Relaxed structures: Y2Ti2GeSi

In Y2Ti2GeSi, every Ti atom was replaced by Zr, Hf or Ta. Each began in the structure of Y2Ti2GeSi, and the atoms and the lattice relaxed within its symmetry.

Y2Ti2GeSi (P4mm), relaxed in PBEsol (our DFT code):
{"group": "P4mm", "cell": {"a": 4.004, "c": 7.543}, "sites": [["Ge", "1a", 0, 0, 0.4172], ["Si", "1b", 0.5, 0.5, 0.8966], ["Ti", "2c", 0, 0.5, 0.6625], ["Y", "1a", 0, 0, 0.0005], ["Y", "1b", 0.5, 0.5, 0.3124]]}

Y2Ti2GeSi (P4mm), relaxed in LDA (VASP):
{"group": "P4mm", "cell": {"a": 3.965, "c": 7.485}, "sites": [["Ge", "1a", 0, 0, 0.4166], ["Si", "1b", 0.5, 0.5, 0.8974], ["Ti", "2c", 0, 0.5, 0.6623], ["Y", "1a", 0, 0, 0.0008], ["Y", "1b", 0.5, 0.5, 0.3124]]}

Y2Ti2GeSi (P4mm), relaxed in SOGGA11 (VASP):
{"group": "P4mm", "cell": {"a": 4.112, "c": 7.753}, "sites": [["Ge", "1a", 0, 0, 0.4156], ["Si", "1b", 0.5, 0.5, 0.8982], ["Ti", "2c", 0, 0.5, 0.6621], ["Y", "1a", 0, 0, 0.997], ["Y", "1b", 0.5, 0.5, 0.3167]]}

Y2Ti2GeSi (P4mm), relaxed in SCAN (GPAW):
{"group": "P4mm", "cell": {"a": 4.041, "c": 7.589}, "sites": [["Ge", "1a", 0, 0, 0.4184], ["Si", "1b", 0.5, 0.5, 0.8959], ["Ti", "2c", 0, 0.5, 0.6618], ["Y", "1a", 0, 0, 0.0008], ["Y", "1b", 0.5, 0.5, 0.3129]]}

Y2Zr2GeSi (P4mm), relaxed in PBEsol (our DFT code):
{"group": "P4mm", "cell": {"a": 4.128, "c": 7.81}, "sites": [["Ge", "1a", 0, 0, 0.397], ["Si", "1b", 0.5, 0.5, 0.9171], ["Y", "1a", 0, 0, 0.0068], ["Y", "1b", 0.5, 0.5, 0.3074], ["Zr", "2c", 0, 0.5, 0.6617]]}

Y2Zr2GeSi (P4mm), relaxed in LDA (VASP):
{"group": "P4mm", "cell": {"a": 4.089, "c": 7.761}, "sites": [["Ge", "1a", 0, 0, 0.3957], ["Si", "1b", 0.5, 0.5, 0.9188], ["Y", "1a", 0, 0, 0.0074], ["Y", "1b", 0.5, 0.5, 0.3071], ["Zr", "2c", 0, 0.5, 0.6613]]}

Y2Zr2GeSi (P4mm), relaxed in SOGGA11 (VASP):
{"group": "P4mm", "cell": {"a": 4.225, "c": 8.007}, "sites": [["Ge", "1a", 0, 0, 0.3969], ["Si", "1b", 0.5, 0.5, 0.9167], ["Y", "1a", 0, 0, 0.0042], ["Y", "1b", 0.5, 0.5, 0.3109], ["Zr", "2c", 0, 0.5, 0.6615]]}

Y2Zr2GeSi (P4mm), relaxed in SCAN (GPAW):
{"group": "P4mm", "cell": {"a": 4.174, "c": 7.865}, "sites": [["Ge", "1a", 0, 0, 0.3976], ["Si", "1b", 0.5, 0.5, 0.9169], ["Y", "1a", 0, 0, 0.0061], ["Y", "1b", 0.5, 0.5, 0.3087], ["Zr", "2c", 0, 0.5, 0.6612]]}

Y2Hf2GeSi (P4mm), relaxed in PBEsol (our DFT code):
{"group": "P4mm", "cell": {"a": 4.124, "c": 7.736}, "sites": [["Ge", "1a", 0, 0, 0.4004], ["Hf", "2c", 0, 0.5, 0.6622], ["Si", "1b", 0.5, 0.5, 0.9131], ["Y", "1a", 0, 0, 0.0044], ["Y", "1b", 0.5, 0.5, 0.3094]]}

Y2Hf2GeSi (P4mm), relaxed in LDA (VASP):
{"group": "P4mm", "cell": {"a": 4.076, "c": 7.689}, "sites": [["Ge", "1a", 0, 0, 0.3991], ["Hf", "2c", 0, 0.5, 0.6618], ["Si", "1b", 0.5, 0.5, 0.9149], ["Y", "1a", 0, 0, 0.0048], ["Y", "1b", 0.5, 0.5, 0.3093]]}

Y2Hf2GeSi (P4mm), relaxed in SOGGA11 (VASP):
{"group": "P4mm", "cell": {"a": 4.235, "c": 7.938}, "sites": [["Ge", "1a", 0, 0, 0.3997], ["Hf", "2c", 0, 0.5, 0.662], ["Si", "1b", 0.5, 0.5, 0.9137], ["Y", "1a", 0, 0, 0.0023], ["Y", "1b", 0.5, 0.5, 0.3119]]}

Y2Hf2GeSi (P4mm), relaxed in SCAN (GPAW):
{"group": "P4mm", "cell": {"a": 4.144, "c": 7.795}, "sites": [["Ge", "1a", 0, 0, 0.4018], ["Hf", "2c", 0, 0.5, 0.6617], ["Si", "1b", 0.5, 0.5, 0.9122], ["Y", "1a", 0, 0, 0.0036], ["Y", "1b", 0.5, 0.5, 0.3108]]}

Y2Ta2GeSi (P4mm), relaxed in PBEsol (our DFT code):
{"group": "P4mm", "cell": {"a": 3.98, "c": 7.694}, "sites": [["Ge", "1a", 0, 0, 0.4133], ["Si", "1b", 0.5, 0.5, 0.9], ["Ta", "2c", 0, 0.5, 0.6621], ["Y", "1a", 0, 0, 0.0087], ["Y", "1b", 0.5, 0.5, 0.3056]]}

Y2Ta2GeSi (P4mm), relaxed in LDA (VASP):
{"group": "P4mm", "cell": {"a": 3.951, "c": 7.641}, "sites": [["Ge", "1a", 0, 0, 0.4122], ["Si", "1b", 0.5, 0.5, 0.9011], ["Ta", "2c", 0, 0.5, 0.6619], ["Y", "1a", 0, 0, 0.0095], ["Y", "1b", 0.5, 0.5, 0.305]]}

Y2Ta2GeSi (P4mm), relaxed in SOGGA11 (VASP):
{"group": "P4mm", "cell": {"a": 4.071, "c": 7.87}, "sites": [["Ge", "1a", 0, 0, 0.4133], ["Si", "1b", 0.5, 0.5, 0.8987], ["Ta", "2c", 0, 0.5, 0.6625], ["Y", "1a", 0, 0, 0.0059], ["Y", "1b", 0.5, 0.5, 0.3088]]}

Y2Ta2GeSi (P4mm), relaxed in SCAN (GPAW):
{"group": "P4mm", "cell": {"a": 3.991, "c": 7.769}, "sites": [["Ge", "1a", 0, 0, 0.4158], ["Si", "1b", 0.5, 0.5, 0.8978], ["Ta", "2c", 0, 0.5, 0.6615], ["Y", "1a", 0, 0, 0.0079], ["Y", "1b", 0.5, 0.5, 0.3071]]}

Y2Hf2GeSi (P4mm), held on the lattice of Y2Ti2GeSi, relaxed in r2SCAN (our DFT code):
{"group": "P4mm", "cell": {"a": 4.051, "c": 7.603}, "sites": [["Ge", "1a", 0, 0, 0.3978], ["Hf", "2c", 0, 0.5, 0.6621], ["Si", "1b", 0.5, 0.5, 0.9157], ["Y", "1a", 0, 0, 0.0067], ["Y", "1b", 0.5, 0.5, 0.3072]]}

Y2Hf2GeSi (P4mm), held on the lattice of Y2Ti2GeSi, relaxed in PBEsol (our DFT code):
{"group": "P4mm", "cell": {"a": 4.004, "c": 7.543}, "sites": [["Ge", "1a", 0, 0, 0.3963], ["Hf", "2c", 0, 0.5, 0.6619], ["Si", "1b", 0.5, 0.5, 0.9178], ["Y", "1a", 0, 0, 0.008], ["Y", "1b", 0.5, 0.5, 0.3059]]}

Y2Hf2GeSi (P4mm), held on the lattice of Y2Ti2GeSi, relaxed in LDA (VASP):
{"group": "P4mm", "cell": {"a": 3.965, "c": 7.485}, "sites": [["Ge", "1a", 0, 0, 0.3952], ["Hf", "2c", 0, 0.5, 0.6615], ["Si", "1b", 0.5, 0.5, 0.9193], ["Y", "1a", 0, 0, 0.0083], ["Y", "1b", 0.5, 0.5, 0.3059]]}

Y2Hf2GeSi (P4mm), held on the lattice of Y2Ti2GeSi, relaxed in SOGGA11 (VASP):
{"group": "P4mm", "cell": {"a": 4.111, "c": 7.754}, "sites": [["Ge", "1a", 0, 0, 0.3963], ["Hf", "2c", 0, 0.5, 0.662], ["Si", "1b", 0.5, 0.5, 0.9175], ["Y", "1a", 0, 0, 0.0059], ["Y", "1b", 0.5, 0.5, 0.3082]]}

Y2Hf2GeSi (P4mm), held on the lattice of Y2Ti2GeSi, relaxed in SCAN (GPAW):
{"group": "P4mm", "cell": {"a": 4.041, "c": 7.588}, "sites": [["Ge", "1a", 0, 0, 0.3982], ["Hf", "2c", 0, 0.5, 0.6615], ["Si", "1b", 0.5, 0.5, 0.916], ["Y", "1a", 0, 0, 0.0071], ["Y", "1b", 0.5, 0.5, 0.3075]]}
